Relaxed structures: SnGe3Si2N8

In SnGe3Si2N8, every Sn atom was replaced by Zr or Pb. Each began in the structure of SnGe3Si2N8, and the atoms and the lattice relaxed within its symmetry.

SnGe3Si2N8 (R-3m), relaxed in r2SCAN (our DFT code):
{"group": "R-3m", "cell": {"a": 5.788, "c": 14.285}, "sites": [["Ge", "9d", 0, 0.5, 0.5], ["N", "6c", 0, 0, 0.2472], ["N", "18h", 0.0004, 0.5002, 0.7555], ["Si", "6c", 0, 0, 0.3783], ["Sn", "3a", 0, 0, 0]]}

SnGe3Si2N8 (R-3m), relaxed in PBEsol (our DFT code):
{"group": "R-3m", "cell": {"a": 5.797, "c": 14.305}, "sites": [["Ge", "9d", 0, 0.5, 0.5], ["N", "6c", 0, 0, 0.2474], ["N", "18h", 0.0003, 0.5002, 0.7556], ["Si", "6c", 0, 0, 0.378], ["Sn", "3a", 0, 0, 0]]}

SnGe3Si2N8 (R-3m), relaxed in MS0 (VASP):
{"group": "R-3m", "cell": {"a": 5.788, "c": 14.272}, "sites": [["Ge", "9d", 0, 0.5, 0.5], ["N", "6c", 0, 0, 0.2472], ["N", "18h", 0.0002, 0.5001, 0.7556], ["Si", "6c", 0, 0, 0.3783], ["Sn", "3a", 0, 0, 0]]}

ZrGe3Si2N8 (R-3m), relaxed in MS0 (VASP):
{"group": "R-3m", "cell": {"a": 5.852, "c": 14.251}, "sites": [["Ge", "9d", 0, 0.5, 0.5], ["N", "6c", 0, 0, 0.2436], ["N", "18h", 0.0057, 0.5029, 0.2456], ["Si", "6c", 0, 0, 0.3805], ["Zr", "3a", 0, 0, 0]]}

PbGe3Si2N8 (R-3m), relaxed in PBEsol (our DFT code):
{"group": "R-3m", "cell": {"a": 5.849, "c": 14.502}, "sites": [["Ge", "9d", 0, 0.5, 0.5], ["N", "6c", 0, 0, 0.2482], ["N", "18h", 0.0049, 0.5025, 0.2413], ["Pb", "3a", 0, 0, 0], ["Si", "6c", 0, 0, 0.3798]]}

PbGe3Si2N8 (R-3m), relaxed in MS0 (VASP):
{"group": "R-3m", "cell": {"a": 5.843, "c": 14.488}, "sites": [["Ge", "9d", 0, 0.5, 0.5], ["N", "6c", 0, 0, 0.2483], ["N", "18h", 0.0051, 0.5025, 0.241], ["Pb", "3a", 0, 0, 0], ["Si", "6c", 0, 0, 0.3803]]}
